Ag2VNbO6 (R3)

Ag2VNbO6 was built from Li2TaNbO6 (R3; itself made from LiTaO3 by substitution) by replacing Li by Ag, then replacing Ta by V.

How was it computed?
GPAW relaxed the cell in PBE, with GPAW's PBE PAW data sets, plane waves to 800 eV, Gaussian smearing of 0.02 eV. That geometry also served for the hybrid PBE0 (VASP). A copy was also relaxed with the machine-learned potential PET-OMat-S.

Computing times, on virtual CPUs of a shared server
Method | k-points | One run
PBE (GPAW) | 6×6×6 | 2.3 min on 6 CPUs
r2SCAN (Quantum ESPRESSO) | 6×6×6 | not given
PBE0 (VASP) | 3×3×3 | not given
PET-OMat-S | n/a | under 1 s on 1 CPU
One run is the wall time to compute the 10-atom cell from scratch, at fixed geometry with those k-points, plus any analysis of its bands, orbitals and charges, which differs between methods.

The PBE0 k-mesh misses a band edge, which was reached by a step of 0.10 eV along the PBE bands.

What does the calculation predict?
Property | Method and value
Band gap (eV) | PBE gives 1.60, PBE0 gives 3.63
Formation energy (eV/atom) | PBE gives −1.668
Volume per atom (Å³) | PBE gives 12.11, PET-OMat-S gives 12.16
Bulk modulus (GPa) | PET-OMat-S gives 101

In PBE the gap is indirect; the valence edge is mainly Ag d and O p; the conduction edge is mainly V d.

What is known of its stability?
At 0 K, PET-OMat-S finds no imaginary vibration in a supercell of 80 atoms.

Where are the atoms?
data_Ag2VNbO6
_symmetry_space_group_name_H-M 'R3'
_symmetry_Int_Tables_number 146
_cell_length_a 5.506
_cell_length_b 5.506
_cell_length_c 13.842
_cell_angle_alpha 90
_cell_angle_beta 90
_cell_angle_gamma 120
loop_
_atom_site_label
_atom_site_fract_x
_atom_site_fract_y
_atom_site_fract_z
Ag1 0 0 0.7431
Ag2 0 0 0.2442
O1 0.2339 0.3479 0.0956
O2 0.0027 0.4381 0.2586
Nb1 0 0 0.9877
V1 0 0 0.486

Nb has 6 O at 1.85 to 2.26 Å; V has 6 O at 1.74 to 2.18 Å; Ag has 6 O at 2.41 to 2.66 Å.